Magnetic moments of Li2V4O9 (C2/c)

The starting structure is that of Li2Ti4O9 (P-3c1), with Ti replaced by V.

VASP relaxed the atoms and the lattice in PBE+U, with PBE PAW potentials (Li_sv, O, V_pv), a 520 eV cutoff, Gaussian smearing of 0.05 eV, U = 3.25 eV on V d and 5×5×2 k-points along the computed cell's own vectors. r2SCAN was run once at that geometry, with no U, from the same starting spins. The spins are collinear and spin–orbit coupling is left out, so no moment has an orbital part. An atom's moment is the part within a sphere round it, so the atoms' moments needn't add up to the cell's. In a test, such moments on V to Ni lay typically 0.2 to 0.4 μB from measured ordered moments. In a test, a search of spin orders like the one below ended with antiparallel spins for three in four known antiferromagnets, and with parallel ones for seven in eight ferromagnets.

Computing times, on virtual CPUs of a shared server
Method | k-points | Work | Runs | Total CPU time
PBE+U (VASP) | 5×5×2 | 1 cell of 30 atoms, relaxed | 27 | 32 h
r2SCAN (VASP) | 5×5×2 | 1 cell of 30 atoms, fixed geometry | 1 | 2.6 h
A total includes any relaxation, mostly from another method's geometry, and further runs for band edges, spin states, other properties or references, whose cells and meshes can differ.

The PBE+U formation energy is against the pure elements, each relaxed by the same method but with no U on V. It includes the fitted corrections of Wang et al. (2021) that the Materials Project uses: −0.687 eV for each O and −1.700 eV for each V. In a test on known compounds, such values lay typically 0.05 eV per atom from measured enthalpies, and over 0.18 in one case of ten. It doesn't show whether the crystal is stable against other compounds.

The crystal is monoclinic (C2/c). Its 30-atom cell in POSCAR format:
Li2V4O9
1.0
4.9645 0 0
-2.4823 4.4529 0.0292
0 0.0928 13.8837
Li O V
4 18 8
Direct
0.003 0.9937 0.6445
0.0085 0.0048 0.8548
0.9905 0.9937 0.1445
0.9961 0.0048 0.3548
0.0197 0.6485 0.249
0.0356 0.6391 0.9187
0.3524 0.97 0.4175
0.9793 0.35 0.7503
0.0099 0.3709 0.4199
0.3608 0.3709 0.9199
0.3704 0.35 0.2503
0.3958 0.3595 0.5805
0.6174 0.97 0.9175
0.3141 0.9993 0.7496
0.3816 0.0285 0.0817
0.6032 0.6391 0.4187
0.6286 0.6485 0.749
0.6382 0.6276 0.0793
0.9892 0.6276 0.5793
0.6467 0.0285 0.5817
0.6849 0.9993 0.2496
0.9634 0.3595 0.0805
0.3318 0.6748 0.5197
0.3398 0.6816 0.8138
0.3428 0.6748 0.0197
0.3416 0.6816 0.3138
0.6575 0.3169 0.6855
0.6593 0.3169 0.1855
0.6563 0.3238 0.9795
0.6673 0.3238 0.4795

Spin moments in μB, in the same order of atoms:
PBE+U: 0.00 0.00 0.00 0.00 −0.08 −0.04 −0.02 −0.08 −0.05 −0.05 −0.08 −0.04 −0.02 −0.02 −0.02 −0.04 −0.08 −0.05 −0.05 −0.02 −0.02 −0.04 1.05 1.08 1.05 1.08 1.08 1.08 1.05 1.05
r2SCAN: 0.00 0.00 0.00 0.00 −0.10 −0.05 −0.02 −0.10 −0.07 −0.07 −0.10 −0.05 −0.02 −0.03 −0.02 −0.05 −0.10 −0.07 −0.07 −0.02 −0.03 −0.05 1.04 1.09 1.04 1.09 1.09 1.09 1.04 1.04

Property | Method and value
Net spin moment of the 30-atom cell | PBE+U gives 8.00 μB, r2SCAN gives 8.00 μB
Formation energy | PBE+U gives −2.457 eV/atom
Volume | PBE+U gives 10.23 Å³ per atom

In PBE+U the state given has parallel spins, and a gap at the computed k-points. Its spins started with sizes of 3 μB on V. The crystal was first relaxed from a start with parallel spins, and two other patterns of signs were then tried at that geometry. The first state was taken further. The nearest other had antiparallel spins that cancel, and lay 88 meV per atom of V above it. An order that wasn't tried may lie lower. While the symmetry was kept, the lowest of these states had partly filled d levels and no gap. So it was relaxed again with no symmetry, which lets the d orbitals fill otherwise. That lowered it by 64 meV per atom, and gave the structure and values here. The orders weren't compared again. Any distortions of under 0.02 Å were then averaged out. The crystal started in the space group P-3c1 and ended in C2/c. That change may belong to this one state at 0 K, and need not be seen in a sample.